Relaxed structures: Sn2GeSiO8

In Sn2GeSiO8, a fraction x of the Sn atoms was replaced by Zr. Every composition used one cell of 12 atoms with 2 of these sites, and the atoms and the lattice relaxed.

ZrSnGeSiO8 (Pm), unstable to distortion according to a learned potential, relaxed in r2SCAN:
{"group": "Pm", "cell": {"a": 4.571, "b": 3.006, "c": 9.156, "beta": 91.45}, "sites": [["Ge", "1b", 0.4989, 0.5, 0.9958], ["O", "1a", 0.3177, 0, 0.0896], ["O", "1a", 0.3225, 0, 0.5907], ["O", "1a", 0.6791, 0, 0.4168], ["O", "1a", 0.6818, 0, 0.9026], ["O", "1b", 0.2009, 0.5, 0.8511], ["O", "1b", 0.2312, 0.5, 0.3654], ["O", "1b", 0.777, 0.5, 0.6384], ["O", "1b", 0.7923, 0.5, 0.1461], ["Si", "1b", 0.5001, 0.5, 0.5035], ["Sn", "1a", 0.9966, 0, 0.743], ["Zr", "1a", 0.0019, 0, 0.257]]}

ZrSnGeSiO8 (Pm), unstable to distortion according to a learned potential, relaxed in PBEsol:
{"group": "Pm", "cell": {"a": 4.579, "b": 3.008, "c": 9.172, "beta": 91.33}, "sites": [["Ge", "1b", 0.499, 0.5, 0.9964], ["O", "1a", 0.3168, 0, 0.0906], ["O", "1a", 0.3231, 0, 0.5899], ["O", "1a", 0.6795, 0, 0.4163], ["O", "1a", 0.6817, 0, 0.903], ["O", "1b", 0.2, 0.5, 0.8513], ["O", "1b", 0.2303, 0.5, 0.3644], ["O", "1b", 0.7771, 0.5, 0.6379], ["O", "1b", 0.7939, 0.5, 0.1474], ["Si", "1b", 0.5, 0.5, 0.5028], ["Sn", "1a", 0.9969, 0, 0.7426], ["Zr", "1a", 0.0018, 0, 0.2573]]}

Zr2GeSiO8 (P2/m), unstable to distortion according to a learned potential, relaxed in r2SCAN:
{"group": "P2/m", "cell": {"a": 4.614, "b": 3.017, "c": 9.237, "beta": 91.64}, "sites": [["Ge", "1e", 0.5, 0.5, 0], ["O", "2m", 0.3187, 0, 0.0931], ["O", "2m", 0.321, 0, 0.5868], ["O", "2n", 0.2053, 0.5, 0.853], ["O", "2n", 0.2309, 0.5, 0.3643], ["Si", "1h", 0.5, 0.5, 0.5], ["Zr", "2m", 0.0021, 0, 0.2574]]}

Zr2GeSiO8 (P2/m), unstable to distortion according to a learned potential, relaxed in PBEsol:
{"group": "P2/m", "cell": {"a": 4.617, "b": 3.01, "c": 9.246, "beta": 91.47}, "sites": [["Ge", "1e", 0.5, 0.5, 0], ["O", "2m", 0.3174, 0, 0.0935], ["O", "2m", 0.3205, 0, 0.5868], ["O", "2n", 0.2039, 0.5, 0.8519], ["O", "2n", 0.2301, 0.5, 0.3637], ["Si", "1h", 0.5, 0.5, 0.5], ["Zr", "2m", 0.0019, 0, 0.2578]]}
